Crystal record: Ca2Ni4AgSb3 (P-4m2)

This crystal was derived from Ca2Pd4AgSb3 (P-4m2) by replacing Pd by Ni.

Method
We optimised the atoms and lattice with plane-wave r2SCAN in our DFT code, keeping the symmetry. We then ran the hybrid HSE06 (our DFT code) and the hybrid HISS+SOC (our DFT code) on the result. For comparison we relaxed it with PBEsol (our DFT code).

Computing times, on virtual CPUs of a shared AMD EPYC server
Method | k-points | One run
r2SCAN (our DFT code) | 7×7×3 | 62 s on 1 CPU
r2SCAN (VASP) | 7×7×3 | not given
PBEsol (our DFT code) | 7×7×3 | 39 s on 1 CPU
MS1 (VASP) | 7×7×3 | not given
HSE06 (our DFT code) | 7×7×3 | 66 s on 6 CPUs
HISS+SOC (our DFT code) | 7×7×3 | 4.2 min on 16 CPUs
PBEsol+DMFT (w2dynamics) | 8×8×4 | not given
One run is the wall time to compute the 10-atom cell from scratch, at fixed geometry with those k-points, plus any analysis of its bands, orbitals and charges, which differs between methods. DMFT's k-points and times are for primitive cells, which can have fewer atoms, and one run covers its bands and all the iterations of its loop.

The properties listed below are for a state with no moment on Ni. HSE06 tends to make a metal's bands too wide and its moments too large, so a GGA is often nearer to measurement. HISS+SOC tends to make a metal's bands too wide and its moments too large, so a GGA is often nearer to measurement. HISS is a doubly range-separated hybrid on PBE, with exact exchange only at middle range. The density of states is a broadened average over interpolated bands, and can be 20% or more from the value at the Fermi level itself.

Properties
Property | Method and value
Formation energy (eV/atom) | r2SCAN gives −0.473, PBEsol gives −0.465
Volume per atom (Å³) | r2SCAN gives 19.06, PBEsol gives 18.64
Density of states at E_F (states/eV per atom) | r2SCAN gives 0.51, HSE06 gives 0.38, PBEsol gives 0.52, HISS+SOC gives 0.37

It has no band gap in r2SCAN. It has none in HSE06 or HISS+SOC either. Dynamical mean-field theory (PBEsol+DMFT in w2dynamics; U = 8.5 eV and J = 0.93 eV on Ni d; a static U of 2 eV on Sb p) describes the paramagnet at 600 K. Such results depend on U and J, and some true Mott insulators stay metals. The paramagnet is a Fermi liquid. It has a mass enhancement of 1.3 and no large unscreened d moment.

Stability
At 0 K, the machine-learned potential PET-OMat-S finds it unstable against strain.

Structure
The crystal is tetragonal (P-4m2). Its primitive cell in fractional coordinates:
a, b, c = 4.341, 4.341, 10.116 Å; α, β, γ = 90°, 90°, 90°
Ca 0 0.5 0.2469
Ca 0.5 0 0.7531
Ni 0 0 0
Ni 0.5 0.5 0
Ni 0 0.5 0.6286
Ni 0.5 0 0.3714
Ag 0.5 0.5 0.5
Sb 0 0 0.5
Sb 0 0.5 0.8702
Sb 0.5 0 0.1298